Tetragonal MnNi4B2Si from first principles

The starting structure is that of MnFe4B2Si (I4/mcm), with Fe replaced by Ni.

Method
VASP relaxed the atoms and the lattice in PBE, with PBE PAW potentials (B, Si, Mn_pv, Ni_pv), a 520 eV cutoff, Gaussian smearing of 0.1 eV and 7×7×7 k-points along the computed cell's own vectors. The spins are collinear and spin–orbit coupling is left out, so no moment has an orbital part. An atom's moment is the part within a sphere round it, so the atoms' moments needn't add up to the cell's. In a test, such moments on V to Ni lay typically 0.2 to 0.4 μB from measured ordered moments. In a test, a search of spin orders like the one below ended with antiparallel spins for three in four known antiferromagnets, and with parallel ones for seven in eight ferromagnets.

Computing times, on virtual CPUs of a shared server
Method | k-points | Work | Runs | Total CPU time
PBE (VASP) | 7×7×7 | 1 cell of 16 atoms, relaxed | 4 | 90 min
A total includes any relaxation, mostly from another method's geometry, and further runs for band edges, spin states, other properties or references, whose cells and meshes can differ.

The PBE formation energy is against the pure elements, each relaxed by the same method, and has no fitted corrections. In a test on known compounds, such values lay typically 0.05 eV per atom from measured enthalpies, and over 0.18 in one case of ten. It doesn't show whether the crystal is stable against other compounds.

Structure
The crystal is tetragonal, I4/mcm (No. 140), with a = 5.597 Å, c = 9.970 Å. These and the sites are of the conventional cell, and the computed one has 16 atoms.

Element | Site | Position | Spin moment in PBE (μB)
B | 8h | 0.1223, 0.3777, 0 | −0.04
Si | 4a | 0, 0, 1/4 | −0.03
Mn | 4c | 0, 0, 0 | 2.21
Ni | 16l | 0.3329, 0.1671, 0.1372 | 0.11

Results
Property | Method and value
Net spin moment of the 16-atom cell | PBE gives 5.15 μB
Formation energy | PBE gives −0.290 eV/atom
Volume | PBE gives 9.76 Å³ per atom

In PBE the state given has parallel spins, and no gap or one of under 0.1 eV. Its spins started with sizes of 4 μB on Mn and 1.5 μB on Ni. The crystal was first relaxed from a start with parallel spins, and one other pattern of signs was then tried at that geometry. The first state is the one given. The other had antiparallel spins that cancel, and lay 91 meV per atom of Mn above it. An order that wasn't tried may lie lower. The relaxation kept the symmetry of the atoms and their starting spins. Any distortions of under 0.02 Å were then averaged out.